Relaxed structures: MnNi3Ga2

Films of MnNi3Ga2 were cut with (10-10) or (11-20) faces. Each has the bulk's composition, and bare surfaces. Indices refer to the conventional cell of the ordered crystal (P-3m1). On the cubic axes of the simpler crystal in which Mn and Ga aren't told apart, (10-10) is of the type {211} and (11-20) is of the type {110}. The in-plane lattice was held at the bulk's, and all atoms relaxed.

MnNi3Ga2 (P-3m1), spin-polarized, relaxed in r2SCAN:
{"group": "P-3m1", "cell": {"a": 4.069, "c": 5.028}, "sites": [["Ga", "2d", "1/3", "2/3", 0.6886], ["Mn", "1a", 0, 0, 0], ["Ni", "1b", 0, 0, 0.5], ["Ni", "2d", "1/3", "2/3", 0.1915]]}

The (10-10) surface of MnNi3Ga2 (P-3m1), 10.5 Å film, spin-polarized, relaxed in r2SCAN:
18
Lattice="4.0688 0 0 0 5.0289 0 0 0 22.3222" pbc="T T F"
Ga 0 3.562 6.466
Ni 0 1.122 6.594
Mn 2.034 0.081 7.461
Ni 2.034 2.612 7.64
Ga 0 1.698 8.837
Ni 0 4.243 8.814
Ni 2.034 0.914 9.968
Ga 2.034 3.463 9.962
Mn 0 0 11.161
Ni 0 2.514 11.161
Ga 2.034 1.566 12.36
Ni 2.034 4.115 12.354
Ni 0 0.785 13.509
Ga 0 3.331 13.485
Ni 2.034 2.417 14.682
Mn 2.034 4.948 14.861
Ni 0 3.907 15.728
Ga 0 1.466 15.857

The (11-20) surface of MnNi3Ga2 (P-3m1), 8.1 Å film, spin-polarized, relaxed in r2SCAN:
24
Lattice="5.0289 0 0 0 7.0474 0 0 0 19.0549" pbc="T T F"
Ga 1.675 1.219 6.347
Mn 0 3.524 6.342
Ga 3.353 5.828 6.347
Ni 4.187 1.08 6.563
Ni 0.842 5.967 6.563
Ni 2.514 3.524 6.669
Mn 0 0 8.548
Ni 0.919 2.349 8.484
Ga 3.465 2.313 8.504
Ga 1.564 4.735 8.504
Ni 4.11 4.699 8.484
Ni 2.514 0 8.59
Mn 0 3.524 10.507
Ni 2.514 3.524 10.465
Ga 1.564 1.211 10.551
Ni 4.11 1.175 10.571
Ga 3.465 5.836 10.551
Ni 0.919 5.872 10.571
Ni 2.514 0 12.386
Ni 0.842 2.443 12.492
Ni 4.187 4.604 12.492
Mn 0 0 12.713
Ga 3.353 2.304 12.708
Ga 1.675 4.743 12.708

The (11-20) surface of MnNi3Ga2 (P-3m1), 8.1 Å film, spin-polarized, relaxed in PBEsol:
24
Lattice="4.9889 0 0 0 6.9916 0 0 0 19.0549" pbc="T T F"
Ga 1.632 1.218 6.366
Mn 0 3.496 6.431
Ga 3.357 5.774 6.366
Ni 4.131 1.096 6.598
Ni 0.858 5.895 6.598
Ni 2.494 3.496 6.68
Mn 0 0 8.535
Ni 2.494 0 8.543
Ni 0.893 2.325 8.495
Ga 3.432 2.312 8.537
Ga 1.557 4.679 8.537
Ni 4.096 4.667 8.495
Ga 1.557 1.183 10.518
Mn 0 3.496 10.52
Ni 2.494 3.496 10.512
Ga 3.432 5.808 10.518
Ni 4.096 1.171 10.56
Ni 0.893 5.82 10.56
Ni 2.494 0 12.375
Ni 0.858 2.399 12.457
Ni 4.131 4.592 12.457
Mn 0 0 12.624
Ga 3.357 2.278 12.689
Ga 1.632 4.714 12.689
